LaSe2Cl2 (C2/m)

This crystal was modelled from ThSe2Cl2 (C2/m) by replacing Th by La.

Structure relaxed by r2SCAN+D3(BJ) in a DFT program. Relaxed separately: the hybrid HSE06+D3(BJ) and rVV10.

Computing times, on virtual CPUs of a shared AMD EPYC server
Method | k-points | One run
r2SCAN+D3(BJ) | 5×5×5 | 1.7 min on 1 CPU
rVV10 | 5×5×5 | 68 s on 1 CPU
HISS+SOC | 3×3×3 | 2.3 min on 6 CPUs
HSE06+D3(BJ) | 5×5×5 | 79 s on 6 CPUs
One run is the wall time to compute the 10-atom cell from scratch, at fixed geometry with those k-points, plus any analysis of its bands, orbitals and charges, which differs between methods.

The cell's proportions changed by 22% as it relaxed. A machine-learned potential finds that this structure, once disturbed, distorts and gains at least 5 meV per atom. HSE06+D3(BJ): In tests on layered crystals, this functional made a layer's own lattice about 1% too small, and put the layers about 3% too close.

The crystal is monoclinic (C2/m). Its primitive cell in JSON:
{"lattice_angstrom": [[3.4421, -7.2762, -0.3011], [3.4421, 7.2762, -0.3011], [-2.9451, 0.0, 6.221]], "species": ["Cl", "Cl", "Cl", "Cl", "Se", "Se", "Se", "Se", "La", "La"], "fractional": [[0.9801, 0.5827, 0.244], [0.0199, 0.4173, 0.756], [0.4173, 0.0199, 0.756], [0.5827, 0.9801, 0.244], [0.1881, 0.1881, 0.3748], [0.8119, 0.8119, 0.6252], [0.3779, 0.3779, 0.1861], [0.6221, 0.6221, 0.8139], [0.8409, 0.1591, 0.0], [0.1591, 0.8409, 0.0]]}

Band gap (eV): r2SCAN+D3(BJ) gives 0.29, HSE06+D3(BJ) gives 0.88, rVV10 gives 0.05
Formation energy (eV/atom): r2SCAN+D3(BJ) gives −1.776, HSE06+D3(BJ) gives −1.704, rVV10 gives −1.625
Volume per atom (Å³): r2SCAN+D3(BJ) gives 29.87, HSE06+D3(BJ) gives 28.22, rVV10 gives 29.94

The r2SCAN+D3(BJ) gap is so narrow that the bands may be crossed or inverted.

At 0 K, r2SCAN+D3(BJ) finds no imaginary vibration at the zone centre, though rVV10 finds a vibration that is very soft or unstable.